Relaxed structures: Mg2GeSiN4

A uniaxial stress strained Mg2GeSiN4 along [100]. Positive strain is tensile. Indices refer to the conventional cell of the ordered crystal (Pc). The atoms and the rest of the lattice relaxed, so that the only stress is the imposed one.

Mg2GeSiN4 (Pc), relaxed in PBEsol (VASP):
{"group": "Pc", "cell": {"a": 5.084, "b": 6.551, "c": 5.38, "beta": 90.04}, "sites": [["Ge", "2a", 0.5079, 0.1271, 0.07], ["Mg", "2a", 0.4996, 0.3788, 0.5863], ["Mg", "2a", 0.9976, 0.1326, 0.4176], ["N", "2a", 0.3506, 0.3562, 0.9391], ["N", "2a", 0.4111, 0.11, 0.4027], ["N", "2a", 0.8726, 0.1532, 0.0461], ["N", "2a", 0.913, 0.4097, 0.6114], ["Si", "2a", 0.0075, 0.3783, 0.9268]]}

Mg2GeSiN4 (Pc), -1.6% uniaxial strain along [100], relaxed in PBEsol (VASP):
{"group": "Pc", "cell": {"a": 5.003, "b": 6.587, "c": 5.39, "beta": 90.04}, "sites": [["Ge", "2a", 0.5067, 0.1268, 0.07], ["Mg", "2a", 0.4967, 0.3785, 0.5857], ["Mg", "2a", 0.9939, 0.1328, 0.4181], ["N", "2a", 0.3539, 0.3562, 0.9394], ["N", "2a", 0.4125, 0.11, 0.4032], ["N", "2a", 0.8755, 0.1533, 0.0456], ["N", "2a", 0.9139, 0.41, 0.6112], ["Si", "2a", 0.0069, 0.3787, 0.9267]]}

Mg2GeSiN4 (Pc), -0.8% uniaxial strain along [100], relaxed in PBEsol (VASP):
{"group": "Pc", "cell": {"a": 5.044, "b": 6.569, "c": 5.385, "beta": 90.04}, "sites": [["Ge", "2a", 0.5073, 0.1269, 0.07], ["Mg", "2a", 0.4982, 0.3786, 0.586], ["Mg", "2a", 0.9958, 0.1327, 0.4179], ["N", "2a", 0.3522, 0.3562, 0.9393], ["N", "2a", 0.4118, 0.11, 0.4029], ["N", "2a", 0.874, 0.1532, 0.0459], ["N", "2a", 0.9134, 0.4099, 0.6114], ["Si", "2a", 0.0072, 0.3785, 0.9268]]}

Mg2GeSiN4 (Pc), +0.8% uniaxial strain along [100], relaxed in PBEsol (VASP):
{"group": "Pc", "cell": {"a": 5.125, "b": 6.534, "c": 5.375, "beta": 90.04}, "sites": [["Ge", "2a", 0.5085, 0.1273, 0.07], ["Mg", "2a", 0.5009, 0.3789, 0.5867], ["Mg", "2a", 0.9992, 0.1325, 0.4172], ["N", "2a", 0.3491, 0.3562, 0.939], ["N", "2a", 0.4106, 0.11, 0.4025], ["N", "2a", 0.8712, 0.1531, 0.0463], ["N", "2a", 0.9127, 0.4095, 0.6115], ["Si", "2a", 0.0078, 0.3782, 0.9268]]}

Mg2GeSiN4 (Pc), +1.6% uniaxial strain along [100], relaxed in PBEsol (VASP):
{"group": "Pc", "cell": {"a": 5.166, "b": 6.518, "c": 5.371, "beta": 90.04}, "sites": [["Ge", "2a", 0.509, 0.1274, 0.07], ["Mg", "2a", 0.0008, 0.1323, 0.4169], ["Mg", "2a", 0.502, 0.379, 0.587], ["N", "2a", 0.3476, 0.3562, 0.9389], ["N", "2a", 0.4102, 0.1101, 0.4023], ["N", "2a", 0.8699, 0.1531, 0.0465], ["N", "2a", 0.9125, 0.4093, 0.6116], ["Si", "2a", 0.0081, 0.378, 0.9268]]}

Mg2GeSiN4 (Pc), +1.6% uniaxial strain along [100], other dimensions held, relaxed in PBEsol (VASP):
{"group": "Pc", "cell": {"a": 5.166, "b": 6.551, "c": 5.38, "beta": 90.04}, "sites": [["Ge", "2a", 0.5088, 0.1274, 0.0697], ["Mg", "2a", 0.0002, 0.1322, 0.4171], ["Mg", "2a", 0.5014, 0.3789, 0.5868], ["N", "2a", 0.3479, 0.3559, 0.9394], ["N", "2a", 0.4107, 0.1097, 0.4023], ["N", "2a", 0.8701, 0.1535, 0.046], ["N", "2a", 0.9129, 0.4097, 0.6116], ["Si", "2a", 0.008, 0.3781, 0.927]]}
